Monoclinic Cr2WMo2C2N3 from first principles

This crystal was derived from W3Mo2C2N3 (Cm; itself made from WN by substitution) by replacing 66.7% of the W by Cr in an ordered pattern.

The geometry is from PBE (420 eV cutoff) under symmetry constraints. Values from the machine-learned potential MACE-MPA-0 follow a separate relaxation.

Computing times, on virtual CPUs of a shared Intel Xeon (Granite Rapids) server
Method | k-points | One run
PBE | 11×6×11 | 69 s on 4 CPUs
r2SCAN | 11×6×11 | 5.3 min on 1 CPU
MACE-MPA-0 | n/a | under 1 s on 1 CPU
One run is the wall time to compute the 10-atom cell from scratch, at fixed geometry with those k-points, plus any analysis of its bands, orbitals and charges, which differs between methods.

The density of states is a broadened average over interpolated bands, and can be 20% or more from the value at the Fermi level itself. The properties listed below are for a state with no moment on Cr. The formation energy's elemental references include diamond-cubic C.

The crystal is monoclinic (Cm). Its primitive cell in POSCAR format:
Cr2WMo2C2N3
1.0
0 0 2.8363
-5.6205 -0.0089 0
0.6018 -5.9679 -1.4181
C N Mo Cr W
2 3 2 2 1
Direct
0.2672 0.0641 0.5343
0.6689 0.6676 0.3378
0.4634 0.8561 0.9268
0.8685 0.4729 0.737
0.0666 0.2713 0.1332
0.9004 0.1007 0.8009
0.0999 0.8922 0.1998
0.3012 0.7001 0.6025
0.497 0.5022 0.9939
0.7002 0.3061 0.4005

Formation energy (eV/atom): PBE gives −0.300, MACE-MPA-0 gives −0.243
Volume per atom (Å³): PBE gives 9.52, MACE-MPA-0 gives 9.37
Bulk modulus (GPa): MACE-MPA-0 gives 354
Density of states within 0.4 eV of E_F (states/eV per atom): PBE gives 0.52

It has no band gap in PBE, and the states at the Fermi level are mainly Cr d and Mo d.

At 0 K, MACE-MPA-0 finds no imaginary vibration in a supercell of 20 atoms.